Relaxed structures: Rb2Hg2SnI4

Films of Rb2Hg2SnI4 with (101) faces were cut to different thicknesses. Each has the bulk's composition, and bare surfaces. Indices refer to the conventional cell of the ordered crystal (I4/mmm). The in-plane lattice was held at the bulk's, and all atoms relaxed.

Rb2Hg2SnI4 (I4/mmm), relaxed in PBEsol (VASP):
{"group": "I4/mmm", "cell": {"a": 8.805, "c": 8.879}, "sites": [["Hg", "4e", 0, 0, 0.3302], ["I", "8h", 0.2483, 0.2483, 0], ["Rb", "4d", 0, 0.5, 0.25], ["Sn", "2a", 0, 0, 0]]}

Rb2Hg2SnI4 (I4/mmm), relaxed in r2SCAN (VASP):
{"group": "I4/mmm", "cell": {"a": 9.015, "c": 9.04}, "sites": [["Hg", "4e", 0, 0, 0.3288], ["I", "8h", 0.2451, 0.2451, 0], ["Rb", "4d", 0, 0.5, 0.25], ["Sn", "2a", 0, 0, 0]]}

The (101) surface of Rb2Hg2SnI4 (I4/mmm), 6.3 Å film, relaxed in HSE06 (VASP):
9
Lattice="7.8927 -0.0213 0 -2.6812 7.4234 0 0 0 17.1287" pbc="T T F"
Hg 0.741 5.014 6.643
I 2.564 0.965 6.947
I 5.168 4.663 6.947
Rb 6.451 0.994 7.184
Sn 2.651 3.669 8.564
Rb -1.149 6.344 9.945
I 0.135 2.675 10.181
I 2.739 6.373 10.181
Hg 4.562 2.324 10.486

The (101) surface of Rb2Hg2SnI4 (I4/mmm), 6.3 Å film, relaxed in PBEsol (VASP):
9
Lattice="7.6467 0.0007 0 -2.5776 7.1992 0 0 0 17.1287" pbc="T T F"
Hg 0.662 4.918 6.795
I 2.474 0.904 6.934
I 5.052 4.566 6.934
Rb 6.27 0.97 7.154
Sn 2.579 3.569 8.564
Rb -1.113 6.168 9.974
I 0.105 2.572 10.195
I 2.684 6.234 10.195
Hg 4.495 2.22 10.334

The (101) surface of Rb2Hg2SnI4 (I4/mmm), 6.3 Å film, relaxed in r2SCAN (VASP):
9
Lattice="7.8167 0.0089 0 -2.6272 7.362 0 0 0 17.1287" pbc="T T F"
Hg 0.737 4.993 6.718
I 2.533 0.955 6.926
I 5.144 4.664 6.926
Rb 6.398 1.008 7.166
Sn 2.64 3.654 8.564
Rb -1.118 6.3 9.963
I 0.135 2.643 10.203
I 2.747 6.352 10.203
Hg 4.542 2.314 10.411

The (101) surface of Rb2Hg2SnI4 (I4/mmm), 12.5 Å film, relaxed in HSE06 (VASP):
18
Lattice="7.8927 -0.0213 0 -2.6812 7.4234 0 0 0 23.3808" pbc="T T F"
Hg 0.752 5.006 6.605
I 2.551 0.92 6.851
I 5.205 4.69 6.851
Rb 6.405 1.026 7.117
Sn 2.733 3.612 8.397
I 0.148 2.781 10.038
I 2.644 6.325 10.038
Rb -1.31 6.458 10.074
Hg 4.399 2.439 10.623
Hg 6.236 1.145 12.757
I 2.594 0.824 13.343
Rb 1.371 4.57 13.307
I 5.31 4.682 13.343
Sn -2.671 7.417 14.984
Rb 4.23 2.557 16.264
I 0.191 2.685 16.529
I 2.748 6.317 16.529
Hg -0.691 6.022 16.776

The (101) surface of Rb2Hg2SnI4 (I4/mmm), 12.5 Å film, relaxed in PBEsol (VASP):
18
Lattice="7.6467 0.0007 0 -2.5776 7.1992 0 0 0 23.3808" pbc="T T F"
I 2.454 0.854 6.913
I 5.092 4.602 6.913
Hg 0.677 4.908 6.889
Rb 6.211 1.012 7.166
Sn 2.672 3.503 8.498
I 0.101 2.703 10.091
I 2.559 6.193 10.091
Rb -1.282 6.287 10.134
Hg 4.315 2.346 10.64
Hg 5.998 1.162 12.741
Rb 1.371 4.419 13.247
I 2.565 0.804 13.29
I 5.177 4.514 13.29
Sn 7.641 0.005 14.883
Rb 4.103 2.496 16.215
I 0.213 2.653 16.468
Hg -0.588 5.798 16.492
I 2.643 6.105 16.468

The (101) surface of Rb2Hg2SnI4 (I4/mmm), 12.5 Å film, relaxed in r2SCAN (VASP):
18
Lattice="7.8167 0.0089 0 -2.6272 7.362 0 0 0 23.3808" pbc="T T F"
Hg 0.769 4.971 6.734
I 2.522 0.908 6.86
I 5.185 4.69 6.86
Rb 6.358 1.036 7.11
Sn 2.746 3.579 8.45
I 0.138 2.764 10.06
I 2.634 6.309 10.06
Rb -1.281 6.414 10.089
Hg 4.405 2.411 10.619
Hg 6.142 1.188 12.761
I 2.591 0.827 13.32
Rb 1.383 4.538 13.292
I 5.285 4.653 13.32
Sn 7.8 0.02 14.93
Rb 4.188 2.563 16.271
I 0.208 2.683 16.521
I 2.734 6.271 16.521
Hg -0.666 5.981 16.647

The (101) surface of Rb2Hg2SnI4 (I4/mmm), 18.8 Å film, relaxed in HSE06 (VASP):
27
Lattice="7.8927 -0.0213 0 -2.6812 7.4234 0 0 0 29.6328" pbc="T T F"
Hg 0.776 4.989 6.522
I 2.571 0.902 6.755
I 5.229 4.677 6.755
Rb 6.419 1.017 7.022
Sn 2.758 3.594 8.304
I 0.17 2.769 9.943
I 2.662 6.308 9.943
Rb -1.298 6.449 9.972
Hg 4.432 2.416 10.521
Hg 6.251 1.135 12.686
Rb 1.363 4.576 13.205
I 2.644 0.838 13.257
I 5.314 4.631 13.257
Sn -2.59 7.359 14.816
I 0.079 2.643 16.376
Rb 4.03 2.698 16.427
I 2.75 6.436 16.376
Hg -0.857 6.139 16.946
Hg 0.962 4.858 19.111
Rb 6.691 0.825 19.661
I 2.732 0.966 19.69
I 5.223 4.505 19.69
Sn 2.636 3.68 21.329
Rb -1.025 6.257 22.611
I 0.164 2.597 22.877
I 2.822 6.372 22.877
Hg 4.618 2.284 23.111

The (101) surface of Rb2Hg2SnI4 (I4/mmm), 18.8 Å film, relaxed in PBEsol (VASP):
27
Lattice="7.6467 0.0007 0 -2.5776 7.1992 0 0 0 29.6328" pbc="T T F"
I 2.497 0.817 6.907
I 5.142 4.574 6.907
Hg 0.719 4.878 6.924
Rb 6.254 0.982 7.162
Sn 2.729 3.463 8.497
I 0.145 2.681 10.081
I 2.594 6.16 10.081
Rb -1.256 6.269 10.139
Hg 4.371 2.307 10.641
Hg 6.039 1.133 12.757
Rb 1.353 4.432 13.237
I 2.62 0.826 13.277
I 5.175 4.455 13.277
Sn -2.49 7.137 14.816
I 0.07 2.621 16.355
Rb 3.892 2.644 16.396
I 2.625 6.25 16.355
Hg -0.794 5.943 16.876
Hg 0.874 4.769 18.992
Rb 6.501 0.807 19.494
I 2.651 0.916 19.552
I 5.1 4.395 19.552
Sn 2.517 3.613 21.136
Rb -1.008 6.094 22.471
Hg 4.526 2.198 22.709
I 0.103 2.502 22.726
I 2.748 6.259 22.726

The (101) surface of Rb2Hg2SnI4 (I4/mmm), 18.8 Å film, relaxed in r2SCAN (VASP):
27
Lattice="7.8167 0.0089 0 -2.6272 7.362 0 0 0 29.6328" pbc="T T F"
Hg 0.808 4.943 6.695
I 2.56 0.875 6.793
I 5.229 4.666 6.793
Rb 6.389 1.014 7.041
Sn 2.801 3.54 8.386
I 0.176 2.746 9.993
I 2.664 6.28 9.993
Rb -1.258 6.398 10.03
Hg 4.455 2.375 10.562
Hg 6.187 1.156 12.726
Rb 1.377 4.543 13.218
I 2.645 0.839 13.259
I 5.291 4.597 13.259
Sn -2.537 7.299 14.816
I 0.078 2.647 16.374
Rb 3.992 2.701 16.415
I 2.724 6.405 16.374
Hg -0.818 6.088 16.907
Hg 0.914 4.869 19.071
Rb 6.627 0.846 19.603
I 2.705 0.964 19.64
I 5.194 4.499 19.64
Sn 2.569 3.704 21.247
Rb -1.02 6.23 22.592
I 0.141 2.578 22.84
I 2.81 6.369 22.84
Hg 4.561 2.301 22.938
